Relaxed structures: AgCu2

One point defect at a time was put into AgCu2: Cu vacancy (site 2 of 3); Cu vacancy (site 3 of 3); Cu-on-Ag antisite (12-fold site). The perfect cell has 36 atoms. Its lattice was held, and the atoms relaxed.

AgCu2 (C2/m), relaxed in r2SCAN:
{"group": "C2/m", "cell": {"a": 4.012, "b": 4.012, "c": 15.138, "beta": 97.61}, "sites": [["Ag", "2a", 0, 0, 0], ["Ag", "4i", 0.0705, 0.5, 0.1414], ["Cu", "4i", 0.1306, 0, 0.2617], ["Cu", "4i", 0.1785, 0.5, 0.3572], ["Cu", "4i", 0.2261, 0, 0.4524]]}

AgCu2 (started in C2/m), relaxed in PBEsol (doubtful: it relaxed to a cell whose proportions differ from the given one's by over 8%):
{"group": "I4/mmm", "cell": {"a": 2.809, "c": 29.967}, "sites": [["Ag", "2a", 0, 0, 0], ["Ag", "4e", 0, 0, 0.4304], ["Cu", "4e", 0, 0, 0.1293], ["Cu", "4e", 0, 0, 0.2259], ["Cu", "4e", 0, 0, 0.3223]]}

A neutral Cu vacancy (site 2 of 3) in AgCu2 (C2/m), 36-atom cell, relaxed in r2SCAN:
35
Lattice="-5.6736 0 0 0 5.6736 0 1.4184 1.4184 -15.0048" pbc="T T T"
Ag -1.411 4.263 -14.984
Ag 1.41 4.263 -14.995
Ag -1.41 7.083 -14.995
Ag -2.849 2.824 -12.852
Ag 0.013 2.825 -12.847
Ag -2.849 5.686 -12.847
Ag 0.013 5.687 -12.839
Cu -1.421 4.252 -11.114
Cu -1.421 1.422 -11.008
Cu -4.251 4.253 -11.008
Cu -4.251 1.423 -10.936
Cu -2.757 2.917 -9.557
Cu -0.077 2.916 -9.562
Cu -2.758 5.597 -9.562
Cu -0.077 5.596 -9.567
Cu -4.256 1.418 -8.203
Cu -1.417 1.417 -8.211
Cu -4.256 4.257 -8.211
Cu -2.737 2.936 -6.862
Cu -0.1 2.936 -6.862
Cu -2.738 5.574 -6.862
Cu -0.101 5.573 -6.862
Cu -4.256 1.417 -5.572
Cu -1.419 1.418 -5.426
Cu -4.256 4.255 -5.426
Cu -1.418 4.255 -5.235
Cu -2.908 2.766 -3.973
Cu 0.07 2.766 -3.971
Cu -2.907 5.743 -3.971
Cu 0.07 5.743 -3.971
Ag -1.42 4.254 -2.221
Ag -4.254 1.42 -2.066
Ag -1.42 1.42 -2.143
Ag -4.254 4.254 -2.143
Ag -0.009 5.665 -0.003

A neutral Cu vacancy (site 2 of 3) in AgCu2 (C2/m), 36-atom cell, relaxed in PBEsol (doubtful: it relaxed to a cell whose proportions differ from the given one's by over 8%):
35
Lattice="-5.6173 0 0 0 5.6173 0 1.4043 1.4043 -14.9834" pbc="T T T"
Ag -1.397 4.22 -14.962
Ag 1.396 4.221 -14.973
Ag -1.396 7.013 -14.973
Ag -2.821 2.796 -12.866
Ag 0.012 2.797 -12.86
Ag -2.821 5.63 -12.86
Ag 0.013 5.63 -12.851
Cu -1.408 4.21 -11.138
Cu -4.208 1.409 -10.96
Cu -1.407 1.408 -11.034
Cu -4.209 4.21 -11.034
Cu -2.728 2.89 -9.562
Cu -0.078 2.888 -9.569
Cu -2.729 5.539 -9.569
Cu -0.078 5.539 -9.574
Cu -4.214 1.403 -8.199
Cu -1.402 1.403 -8.209
Cu -4.215 4.215 -8.209
Cu -2.709 2.908 -6.851
Cu -0.1 2.908 -6.85
Cu -2.71 5.517 -6.85
Cu -0.101 5.517 -6.849
Cu -4.213 1.404 -5.541
Cu -1.405 1.404 -5.397
Cu -4.213 4.212 -5.397
Cu -1.405 4.213 -5.211
Cu -2.876 2.741 -3.923
Cu 0.067 2.742 -3.922
Cu -2.876 5.684 -3.922
Cu 0.067 5.684 -3.923
Ag -1.405 4.212 -2.183
Ag -1.406 1.406 -2.106
Ag -4.212 4.212 -2.106
Ag -4.212 1.406 -2.035
Ag -0.009 5.609 -0.001

A neutral Cu vacancy (site 3 of 3) in AgCu2 (C2/m), 36-atom cell, relaxed in r2SCAN:
35
Lattice="-5.6736 0 0 0 5.6736 0 1.4184 1.4184 -15.0048" pbc="T T T"
Ag -2.83 2.844 -12.867
Ag -0.006 2.843 -12.891
Ag -2.83 5.668 -12.891
Ag -0.006 5.667 -12.909
Cu -4.267 1.407 -11.112
Cu -1.406 1.408 -11.06
Cu -4.266 4.267 -11.06
Cu -1.406 4.267 -11.014
Cu -2.881 2.793 -9.624
Cu 0.046 2.792 -9.605
Cu -2.882 5.719 -9.605
Cu 0.047 5.72 -9.584
Cu -1.424 4.249 -8.294
Cu -1.426 1.426 -8.149
Cu -4.247 4.248 -8.149
Cu -4.245 1.429 -8.039
Cu -2.748 2.926 -6.695
Cu -0.085 2.923 -6.707
Cu -2.751 5.589 -6.707
Cu -0.083 5.59 -6.719
Cu -1.416 1.415 -5.362
Cu -4.258 4.258 -5.362
Cu -4.257 1.416 -5.339
Cu -2.738 2.936 -4.022
Cu -0.101 2.935 -4.02
Cu -2.738 5.572 -4.02
Cu -0.103 5.57 -4.02
Ag -4.257 1.417 -2.28
Ag -1.42 1.417 -2.2
Ag -4.257 4.254 -2.2
Ag -1.42 4.254 -2.094
Ag -5.663 0.011 -0.034
Ag -2.848 0.01 -0.035
Ag -5.664 2.825 -0.035
Ag -2.849 2.824 -0.039

A neutral Cu vacancy (site 3 of 3) in AgCu2 (C2/m), 36-atom cell, relaxed in PBEsol (doubtful: it relaxed to a cell whose proportions differ from the given one's by over 8%):
35
Lattice="-5.6173 0 0 0 5.6173 0 1.4043 1.4043 -14.9834" pbc="T T T"
Ag -2.802 2.816 -12.886
Ag -0.007 2.815 -12.908
Ag -2.802 5.61 -12.908
Ag -0.007 5.61 -12.925
Cu -4.224 1.393 -11.146
Cu -1.394 1.394 -11.09
Cu -4.223 4.224 -11.09
Cu -1.394 4.223 -11.036
Cu -2.857 2.76 -9.633
Cu 0.05 2.76 -9.616
Cu -2.858 5.667 -9.616
Cu 0.051 5.668 -9.597
Cu -1.41 4.207 -8.294
Cu -1.411 1.412 -8.142
Cu -4.205 4.206 -8.142
Cu -4.204 1.414 -8.019
Cu -2.714 2.903 -6.668
Cu -0.091 2.901 -6.679
Cu -2.716 5.527 -6.679
Cu -0.09 5.528 -6.69
Cu -4.215 1.402 -5.316
Cu -1.401 1.402 -5.326
Cu -4.216 4.216 -5.326
Cu -2.716 2.902 -3.974
Cu -0.094 2.901 -3.971
Cu -2.716 5.523 -3.971
Cu -0.096 5.521 -3.971
Ag -4.214 1.403 -2.242
Ag -1.405 1.403 -2.164
Ag -4.214 4.212 -2.164
Ag -1.405 4.212 -2.065
Ag -5.607 0.01 -0.035
Ag -2.82 0.01 -0.038
Ag -5.607 2.797 -0.038
Ag -2.821 2.797 -0.042

A neutral Cu-on-Ag antisite (12-fold site) in AgCu2 (C2/m), 36-atom cell, relaxed in r2SCAN:
{"group": "C2/m", "cell": {"a": 8.024, "b": 8.024, "c": 15.138, "beta": 97.61}, "sites": [["Ag", "2b", 0, 0.5, 0], ["Ag", "4e", 0.25, 0.25, 0], ["Ag", "4i", 0.2127, 0, 0.8612], ["Ag", "4i", 0.2187, 0.5, 0.8627], ["Ag", "8j", 0.0344, 0.2472, 0.138], ["Cu", "2a", 0, 0, 0], ["Cu", "4i", 0.0624, 0.5, 0.2576], ["Cu", "4i", 0.0671, 0, 0.2614], ["Cu", "4i", 0.1101, 0, 0.45], ["Cu", "4i", 0.1159, 0.5, 0.4539], ["Cu", "4i", 0.1581, 0.5, 0.6424], ["Cu", "4i", 0.1641, 0, 0.6458], ["Cu", "8j", 0.089, 0.2526, 0.3559], ["Cu", "8j", 0.137, 0.2476, 0.5481], ["Cu", "8j", 0.1852, 0.2519, 0.7406]]}

A neutral Cu-on-Ag antisite (12-fold site) in AgCu2 (C2/m), 36-atom cell, relaxed in PBEsol (doubtful: it relaxed to a cell whose proportions differ from the given one's by over 8%):
{"group": "C2/m", "cell": {"a": 7.944, "b": 7.944, "c": 15.114, "beta": 97.55}, "sites": [["Ag", "2b", 0, 0.5, 0], ["Ag", "4e", 0.25, 0.25, 0], ["Ag", "4i", 0.2133, 0, 0.8632], ["Ag", "4i", 0.2192, 0.5, 0.8648], ["Ag", "8j", 0.0339, 0.2472, 0.136], ["Cu", "2a", 0, 0, 0], ["Cu", "4i", 0.0615, 0.5, 0.2546], ["Cu", "4i", 0.0665, 0, 0.2585], ["Cu", "4i", 0.1095, 0, 0.4491], ["Cu", "4i", 0.1161, 0.5, 0.4536], ["Cu", "4i", 0.1582, 0.5, 0.644], ["Cu", "4i", 0.1649, 0, 0.6478], ["Cu", "8j", 0.0885, 0.2529, 0.3541], ["Cu", "8j", 0.1372, 0.2472, 0.5487], ["Cu", "8j", 0.1859, 0.252, 0.7436]]}
